Relaxed structures: BaPd2Al3

In BaPd2Al3, one Pd atom in 8 was replaced by Ag or Au. All runs used one cell of 24 atoms, in which the atoms and the lattice relaxed.

BaPd2Al3 (Cmcm), relaxed in r2SCAN (VASP):
{"group": "Cmcm", "cell": {"a": 10.934, "b": 8.051, "c": 5.511}, "sites": [["Al", "4c", 0, 0.4257, 0.75], ["Al", "8g", 0.2015, 0.2253, 0.75], ["Ba", "4c", 0, 0.1459, 0.25], ["Pd", "8e", 0.1949, 0.5, 0]]}

BaPd2Al3 (Cmcm), relaxed in PBEsol (VASP):
{"group": "Cmcm", "cell": {"a": 10.802, "b": 8.037, "c": 5.467}, "sites": [["Al", "4c", 0, 0.4292, 0.75], ["Al", "8g", 0.2, 0.2245, 0.75], ["Ba", "4c", 0, 0.146, 0.25], ["Pd", "8e", 0.1962, 0.5, 0]]}

Ag substituting for Pd in BaPd2Al3 (Cmcm), 1 in 8, relaxed in r2SCAN (VASP):
24
Lattice="0 -8.1308 0.0006 -5.4638 4.0658 -5.5134 5.4638 -4.065 -5.5128" pbc="T T T"
Ba 0.013 -6.935 -9.659
Al -0.015 -3.484 -9.641
Pd 2.14 -4.072 -8.259
Pd -2.139 -4.062 -8.248
Al -3.299 -2.175 -6.956
Al 3.264 -10.36 -6.888
Al -2.174 -6.347 -6.933
Al 2.223 -6.301 -6.891
Al 0.029 -4.692 -6.927
Ba -0.003 -1.202 -6.88
Pd 3.323 -8.13 -5.513
Ag -2.199 -4.065 -5.513
Pd 2.129 -4.065 -5.513
Pd -3.329 0 -5.513
Ba -0.003 -6.928 -4.146
Al 3.264 -5.901 -4.137
Al 0.029 -3.438 -4.098
Al -2.174 -1.783 -4.092
Al 2.223 -1.829 -4.135
Al -3.299 2.175 -4.07
Pd -2.139 -4.068 -2.778
Pd 2.14 -4.058 -2.767
Al -0.015 -4.646 -1.384
Ba 0.013 -1.195 -1.366

Ag substituting for Pd in BaPd2Al3 (Cmcm), 1 in 8, relaxed in PBEsol (VASP):
24
Lattice="0 -8.1112 0.0018 -5.3974 4.0568 -5.471 5.3974 -4.0544 -5.4692" pbc="T T T"
Ba 0.011 -6.916 -9.58
Al -0.015 -3.504 -9.567
Pd -2.127 -4.051 -8.183
Pd 2.127 -4.059 -8.194
Al -2.129 -6.336 -6.872
Al 0.025 -4.649 -6.865
Al -3.274 -2.178 -6.896
Al 3.244 -10.341 -6.832
Al 2.179 -6.29 -6.837
Ba -0.001 -1.197 -6.827
Pd 3.266 -8.11 -5.468
Ag -2.192 -4.054 -5.469
Pd 2.12 -4.054 -5.469
Pd -3.275 0.001 -5.47
Ba -0.001 -6.912 -4.111
Al 3.244 -5.879 -4.104
Al 0.025 -3.46 -4.073
Al -2.129 -1.773 -4.066
Al 2.179 -1.819 -4.101
Al -3.274 2.181 -4.044
Pd -2.127 -4.057 -2.755
Pd 2.127 -4.05 -2.744
Al -0.015 -4.605 -1.371
Ba 0.011 -1.193 -1.358

Au substituting for Pd in BaPd2Al3 (Cmcm), 1 in 8, relaxed in r2SCAN (VASP):
24
Lattice="0 -8.1175 -0.0012 -5.4584 4.0579 -5.5088 5.4584 -4.0596 -5.5101" pbc="T T T"
Ba 0.015 -6.93 -9.649
Al -0.009 -3.474 -9.644
Pd -2.137 -4.059 -8.262
Pd 2.137 -4.062 -8.259
Al 3.261 -10.348 -6.885
Al -2.172 -6.331 -6.914
Al 2.216 -6.285 -6.883
Al 0.021 -4.683 -6.916
Al -3.288 -2.19 -6.925
Ba -0.005 -1.2 -6.88
Pd 3.317 -8.118 -5.511
Au -2.188 -4.06 -5.51
Pd 2.122 -4.06 -5.51
Pd -3.328 -0.001 -5.509
Ba -0.005 -6.919 -4.14
Al 3.261 -5.889 -4.136
Al 0.021 -3.436 -4.105
Al -2.172 -1.788 -4.106
Al 2.216 -1.834 -4.137
Al -3.288 2.188 -4.094
Pd -2.137 -4.06 -2.758
Pd 2.137 -4.057 -2.762
Al -0.009 -4.646 -1.376
Ba 0.015 -1.189 -1.371

Au substituting for Pd in BaPd2Al3 (Cmcm), 1 in 8, relaxed in PBEsol (VASP):
24
Lattice="0 -8.1009 -0.0003 -5.394 4.0502 -5.4682 5.394 -4.0507 -5.4686" pbc="T T T"
Ba 0.015 -6.914 -9.575
Al -0.01 -3.497 -9.572
Pd 2.126 -4.052 -8.196
Pd -2.126 -4.05 -8.198
Al -2.127 -6.325 -6.861
Al 0.02 -4.643 -6.86
Al -3.267 -2.191 -6.874
Al 3.241 -10.333 -6.832
Al 2.174 -6.278 -6.832
Ba -0.004 -1.197 -6.829
Pd 3.262 -8.101 -5.469
Au -2.18 -4.051 -5.469
Pd 2.113 -4.051 -5.469
Pd -3.276 0 -5.468
Ba -0.004 -6.904 -4.108
Al 3.241 -5.87 -4.106
Al 0.02 -3.458 -4.077
Al -2.127 -1.776 -4.077
Al 2.174 -1.824 -4.105
Al -3.267 2.191 -4.063
Pd -2.126 -4.051 -2.739
Pd 2.126 -4.05 -2.741
Al -0.01 -4.605 -1.365
Ba 0.015 -1.188 -1.362
